Relaxed structures: HfWO5

In HfWO5, every Hf atom was replaced by Ti, V or Sn. Each began in the structure of HfWO5, and the atoms and the lattice relaxed within its symmetry.

TiWO5 (I4mm), held on the lattice of HfWO5, relaxed in r2SCAN (VASP):
{"group": "I4mm", "cell": {"a": 5.288, "c": 9.597}, "sites": [["O", "2a", 0, 0, 0.0062], ["O", "8c", 0.2462, 0.2462, 0.2491], ["Ti", "2a", 0, 0, 0.7997], ["W", "2a", 0, 0, 0.1978]]}
